Relaxed structures: CsReO4

Films of CsReO4 with (001) faces were cut to different thicknesses. Each has the bulk's composition, and bare surfaces. Indices refer to the conventional cell of the ordered crystal (I41/amd). The in-plane lattice was held at the bulk's, and all atoms relaxed.

CsReO4 (I41/amd), relaxed in PBEsol (VASP):
{"group": "I4_1/amd", "origin": 2, "cell": {"a": 5.907, "c": 14.654}, "sites": [["Cs", "4b", 0, 0.25, 0.375], ["O", "16h", 0, 0.0073, 0.8068], ["Re", "4a", 0, 0.25, 0.875]]}

CsReO4 (I41/amd), relaxed in LDA (SIESTA):
{"group": "I4_1/amd", "origin": 2, "cell": {"a": 5.657, "c": 14.446}, "sites": [["Cs", "4b", 0, 0.25, 0.375], ["O", "16h", 0, 0.002, 0.1935], ["Re", "4a", 0, 0.25, 0.875]]}

The (001) surface of CsReO4 (I41/amd), 7.3 Å film, relaxed in PBEsol (VASP):
12
Lattice="5.9073 0 0 0 5.9073 0 0 0 18.6626" pbc="T T F"
O 1.524 0 6.561
O 4.384 0 6.561
Cs 0 2.954 7.51
Re 2.954 0 7.559
O 2.954 1.447 8.55
O 2.954 4.46 8.55
O 0 1.447 10.113
O 0 4.46 10.113
Re 0 0 11.103
Cs 2.954 2.954 11.153
O 1.43 0 12.101
O 4.477 0 12.101

The (001) surface of CsReO4 (I41/amd), 7.3 Å film, relaxed in LDA (SIESTA):
12
Lattice="5.6565 0 0 0 5.6565 0 0 0 18.6626" pbc="T T F"
O 1.406 0 6.644
O 4.251 0 6.644
Cs 0 2.828 7.488
Re 2.828 0 7.632
O 2.828 1.439 8.609
O 2.828 4.217 8.609
O 0 1.439 10.054
O 0 4.217 10.054
Re 0 0 11.031
Cs 2.828 2.828 11.175
O 1.423 0 12.019
O 4.234 0 12.019

The (001) surface of CsReO4 (I41/amd), 11.0 Å film, relaxed in PBEsol (VASP):
18
Lattice="5.9073 0 0 0 5.9073 0 0 0 22.326" pbc="T T F"
O 1.521 0 6.528
O 4.386 0 6.528
Re 2.954 0 7.522
Cs 0 2.954 7.526
O 2.954 1.446 8.515
O 2.954 4.462 8.515
O 0 1.434 10.163
O 0 4.474 10.163
Re 0 0 11.163
Cs 2.954 2.954 11.163
O 1.434 0 12.163
O 4.474 0 12.163
O 1.446 2.954 13.811
O 4.462 2.954 13.811
Cs 2.954 0 14.8
Re 0 2.954 14.804
O 0 1.521 15.798
O 0 4.386 15.798

The (001) surface of CsReO4 (I41/amd), 11.0 Å film, relaxed in LDA (SIESTA):
18
Lattice="5.6565 0 0 0 5.6565 0 0 0 22.326" pbc="T T F"
O 1.402 0 6.613
O 4.254 0 6.613
Re 2.828 0 7.594
Cs 0 2.828 7.563
O 2.828 1.438 8.574
O 2.828 4.219 8.574
O 0 1.424 10.172
O 0 4.232 10.172
Re 0 0 11.163
Cs 2.828 2.828 11.163
O 1.424 0 12.154
O 4.232 0 12.154
O 1.438 2.828 13.752
O 4.219 2.828 13.752
Re 0 2.828 14.732
Cs 2.828 0 14.763
O 0 1.402 15.713
O 0 4.254 15.713

The (001) surface of CsReO4 (I41/amd), 14.7 Å film, relaxed in PBEsol (VASP):
24
Lattice="5.9073 0 0 0 5.9073 0 0 0 25.9893" pbc="T T F"
O 1.522 0 6.507
O 4.386 0 6.507
Re 2.954 0 7.503
Cs 0 2.954 7.501
O 2.954 1.446 8.496
O 2.954 4.462 8.496
O 0 1.436 10.133
O 0 4.472 10.133
Re 0 0 11.131
Cs 2.954 2.954 11.156
O 1.432 0 12.133
O 4.475 0 12.133
O 1.432 2.954 13.856
O 4.475 2.954 13.856
Cs 2.954 0 14.833
Re 0 2.954 14.858
O 0 1.518 15.857
O 0 4.389 15.857
O 2.954 1.508 17.493
O 2.954 4.399 17.493
Cs 0 0 18.489
Re 2.954 2.954 18.486
O 1.522 2.954 19.482
O 4.386 2.954 19.482

The (001) surface of CsReO4 (I41/amd), 14.7 Å film, relaxed in LDA (SIESTA):
24
Lattice="5.6565 0 0 0 5.6565 0 0 0 25.9893" pbc="T T F"
O 1.403 0 6.661
O 4.253 0 6.661
Re 2.828 0 7.645
Cs 0 2.828 7.569
O 2.828 1.437 8.624
O 2.828 4.219 8.624
O 0 1.427 10.16
O 0 4.229 10.16
Re 0 0 11.147
Cs 2.828 2.828 11.221
O 1.423 0 12.139
O 4.233 0 12.139
O 1.423 2.828 13.85
O 4.233 2.828 13.85
Cs 2.828 0 14.769
Re 0 2.828 14.843
O 0 1.401 15.829
O 0 4.255 15.829
O 2.828 1.391 17.365
O 2.828 4.265 17.365
Re 2.828 2.828 18.345
Cs 0 0 18.42
O 1.403 2.828 19.328
O 4.253 2.828 19.328
